Relaxed structures: FeCoO4

In a sheet of FeCoO4, every Co atom was replaced by Ni, Cu or Rh. Each began in the structure of FeCoO4, and the atoms and the in-plane lattice relaxed within its symmetry.

A sheet of FeCoO4, spin-polarized, relaxed in PBEsol (GPAW):
6
Lattice="2.7885 0 0 0 4.8226 0 0 0 14.9314" pbc="T T F"
O 1.394 0.813 6.496
O 0 3.22 6.519
Fe 0 1.619 7.466
Co 1.394 4.03 7.466
O 0 0.018 8.412
O 1.394 2.425 8.435

A sheet of FeNiO4, spin-polarized, relaxed in PBEsol (GPAW):
6
Lattice="2.7897 0 0 0 4.8619 0 0 0 14.9122" pbc="T T F"
O 1.395 0.808 6.498
O 0 3.235 6.517
Fe 0 1.632 7.456
Ni 1.395 4.063 7.456
O 0 0.029 8.396
O 1.395 2.456 8.414

A sheet of FeCuO4, spin-polarized, relaxed in PBEsol (GPAW):
6
Lattice="2.7398 0 0 0 5.438 0 0 0 14.9286" pbc="T T F"
O 1.37 1.316 6.362
O 0 3.561 6.698
Fe 0 1.826 7.464
Cu 1.37 4.545 7.464
O 0 0.09 8.23
O 1.37 2.336 8.567

A sheet of FeRhO4, spin-polarized, relaxed in PBEsol (GPAW):
6
Lattice="2.9266 0 0 0 5.106 0 0 0 14.9533" pbc="T T F"
O 1.463 0.927 6.545
O 0 3.316 6.523
Fe 0 1.714 7.477
Rh 1.463 4.267 7.477
O 0 0.112 8.431
O 1.463 2.501 8.408

A sheet of FeRhO4, held on the lattice of FeCoO4, spin-polarized, relaxed in PBEsol (GPAW):
6
Lattice="2.7889 0 0 0 4.8224 0 0 0 14.9314" pbc="T T F"
O 1.394 0.891 6.437
O 0 3.127 6.382
Fe 0 1.619 7.466
Rh 1.394 4.03 7.466
O 0 0.111 8.549
O 1.394 2.347 8.494
